Relaxed structures: Bi4S3Te3

A uniaxial stress strained Bi4S3Te3 along [1-100]. Positive strain is tensile. The atoms and the rest of the lattice relaxed, so that the only stress is the imposed one.

Bi4S3Te3 (R3m), -2% uniaxial strain along [1-100], relaxed in PBE+D3(BJ) (VASP):
{"group": "Cm", "cell": {"a": 7.108, "b": 4.21, "c": 19.547, "beta": 97.73}, "sites": [["Bi", "2a", 0.1944, 0.5, 0.0806], ["Bi", "2a", 0.1998, 0, 0.5978], ["Bi", "2a", 0.2993, 0, 0.898], ["Bi", "2a", 0.3044, 0.5, 0.4158], ["S", "2a", 0.0015, 0.5, 0.505], ["S", "2a", 0.1084, 0.5, 0.8268], ["S", "2a", 0.4959, 0.5, 0.9884], ["Te", "2a", 0.1061, 0, 0.3206], ["Te", "2a", 0.3925, 0, 0.1754], ["Te", "2a", 0.3977, 0.5, 0.6917]]}

Bi4S3Te3 (R3m), -1% uniaxial strain along [1-100], relaxed in PBE+D3(BJ) (VASP):
{"group": "Cm", "cell": {"a": 7.18, "b": 4.199, "c": 19.457, "beta": 97.44}, "sites": [["Bi", "2a", 0.1951, 0, 0.5841], ["Bi", "2a", 0.2006, 0.5, 0.1021], ["Bi", "2a", 0.3004, 0.5, 0.4022], ["Bi", "2a", 0.3061, 0, 0.9195], ["S", "2a", 0.004, 0, 0.0117], ["S", "2a", 0.3913, 0, 0.1731], ["S", "2a", 0.4984, 0, 0.495], ["Te", "2a", 0.1025, 0, 0.3082], ["Te", "2a", 0.108, 0.5, 0.8247], ["Te", "2a", 0.3935, 0.5, 0.6794]]}

Bi4S3Te3 (R3m), +1% uniaxial strain along [1-100], relaxed in PBE+D3(BJ) (VASP):
{"group": "Cm", "cell": {"a": 7.325, "b": 4.177, "c": 19.273, "beta": 96.93}, "sites": [["Bi", "2a", 0.1929, 0.5, 0.0803], ["Bi", "2a", 0.1991, 0, 0.598], ["Bi", "2a", 0.299, 0, 0.8977], ["Bi", "2a", 0.3059, 0.5, 0.4159], ["S", "2a", 0.0019, 0.5, 0.5051], ["S", "2a", 0.1092, 0.5, 0.827], ["S", "2a", 0.4961, 0.5, 0.9881], ["Te", "2a", 0.1073, 0, 0.3206], ["Te", "2a", 0.3914, 0, 0.1752], ["Te", "2a", 0.3972, 0.5, 0.692]]}

Bi4S3Te3 (R3m), +2% uniaxial strain along [1-100], relaxed in PBE+D3(BJ) (VASP):
{"group": "Cm", "cell": {"a": 7.398, "b": 4.169, "c": 19.171, "beta": 96.7}, "sites": [["Bi", "2a", 0.192, 0.5, 0.0803], ["Bi", "2a", 0.199, 0, 0.5981], ["Bi", "2a", 0.2984, 0, 0.8976], ["Bi", "2a", 0.3068, 0.5, 0.4159], ["S", "2a", 0.0023, 0.5, 0.5051], ["S", "2a", 0.1092, 0.5, 0.827], ["S", "2a", 0.4961, 0.5, 0.988], ["Te", "2a", 0.108, 0, 0.3206], ["Te", "2a", 0.3909, 0, 0.1752], ["Te", "2a", 0.3973, 0.5, 0.6922]]}

Bi4S3Te3 (R3m), +2% uniaxial strain along [1-100], other dimensions held, relaxed in PBE+D3(BJ) (VASP):
{"group": "Cm", "cell": {"a": 7.398, "b": 4.187, "c": 19.372, "beta": 97.31}, "sites": [["Bi", "2a", 0.1933, 0.5, 0.0801], ["Bi", "2a", 0.2006, 0, 0.5972], ["Bi", "2a", 0.2973, 0, 0.8983], ["Bi", "2a", 0.3054, 0.5, 0.4162], ["S", "2a", 0.0021, 0.5, 0.5049], ["S", "2a", 0.1066, 0.5, 0.8286], ["S", "2a", 0.4958, 0.5, 0.9885], ["Te", "2a", 0.1048, 0, 0.3217], ["Te", "2a", 0.3937, 0, 0.1741], ["Te", "2a", 0.4004, 0.5, 0.6904]]}
